Crystal record: Ga5Al3P4As4 (R3m)

The starting structure is that of GaP (F-43m), with 3/8 of the Ga replaced by Al and 1/2 of the P replaced by As in one ordered arrangement.

How was it computed?
PBEsol: plane-wave DFT (VASP), gave the structure
MACE-MPA-0: machine-learned potential, relaxed for itself

Computing times, on virtual CPUs of a shared server
Method | k-points | One run
PBEsol (VASP) | 8×8×8 | 2.9 min on 6 CPUs
MACE-MPA-0 | n/a | under 1 s on 1 CPU
One run is the wall time to compute the 16-atom cell from scratch, at fixed geometry with those k-points, plus any analysis of its bands, orbitals and charges, which differs between methods.

The formation energy's elemental references include orthorhombic P.

What does the calculation predict?
Property | PBEsol | MACE-MPA-0
Band gap (eV) | 0.94 | n/a
Formation energy (eV/atom) | −0.406 | −0.449
Volume per atom (Å³) | 21.48 | 22.15
Bulk modulus (GPa) | n/a | 80
Harmonic-mean electron mass (m_e) | 0.104 | n/a
Harmonic-mean hole mass (m_e) | 0.21 | n/a

In PBEsol the gap is direct; the valence edge is mainly As p; the conduction edge is mainly Ga s and P s.

What is known of its stability?
At 0 K, MACE-MPA-0 finds no imaginary vibration in a supercell of 64 atoms.

Where are the atoms?
The crystal is trigonal (R3m). Its primitive cell in fractional coordinates:
a, b, c = 3.931, 3.931, 25.778 Å; α, β, γ = 90°, 94.37°, 120°
Al 0.0022 0.0011 0.0033
Al 0.5023 0.7512 0.2535
Al 0.9976 0.4988 0.4965
P 0.8163 0.4081 0.2244
P 0.5638 0.7819 0.3457
P 0.3115 0.1558 0.4673
P 0.0592 0.5296 0.5888
Ga 0.755 0.3775 0.1325
Ga 0.2501 0.1251 0.3752
Ga 0.7453 0.8727 0.618
Ga 0.4976 0.2488 0.7463
Ga 0.2498 0.6249 0.8746
As 0.066 0.033 0.099
As 0.8089 0.9044 0.7133
As 0.5611 0.2805 0.8416
As 0.3133 0.6567 0.97